Computed properties of Sc3In2Al2N7 (R-3m)

The starting structure is that of ScN (Fm-3m), with 2/7 of the Sc replaced by In and 2/7 of the Sc replaced by Al in one ordered arrangement.

r2SCAN: meta-GGA DFT (VASP), gave the structure
MACE-MPA-0: machine-learned potential, relaxed for itself

Computing times, on virtual CPUs of a shared Intel Xeon server
Method | k-points | One run
r2SCAN (VASP) | 9×9×9 | 3.1 min on 16 CPUs
HSE06 (VASP) | 5×5×5 | 71 min on 16 CPUs
MACE-MPA-0 | n/a | under 1 s on 1 CPU
One run is the wall time to compute the 14-atom cell from scratch, at fixed geometry with those k-points, plus any analysis of its bands, orbitals and charges, which differs between methods.

data_Sc3In2Al2N7
_symmetry_space_group_name_H-M 'R-3m'
_symmetry_Int_Tables_number 166
_cell_length_a 3.131
_cell_length_b 3.131
_cell_length_c 53.859
_cell_angle_alpha 90
_cell_angle_beta 90
_cell_angle_gamma 120
loop_
_atom_site_label
_atom_site_fract_x
_atom_site_fract_y
_atom_site_fract_z
N1 0 0 0.5
N2 0 0 0.219
N3 0 0 0.0731
N4 0 0 0.3577
Al1 0 0 0.4273
Sc1 0 0 0.2846
Sc2 0 0 0
In1 0 0 0.141

Sc has 6 N at 2.23 Å; Al has 6 N at 2.12 to 2.13 Å; In has 6 N at 2.28 to 2.31 Å.

At 0 K, PBEsol in the program VASP finds no imaginary vibration at the zone centre.

Formation energy (eV/atom): r2SCAN gives −1.270, MACE-MPA-0 gives −1.042
Bulk modulus (GPa): MACE-MPA-0 gives 203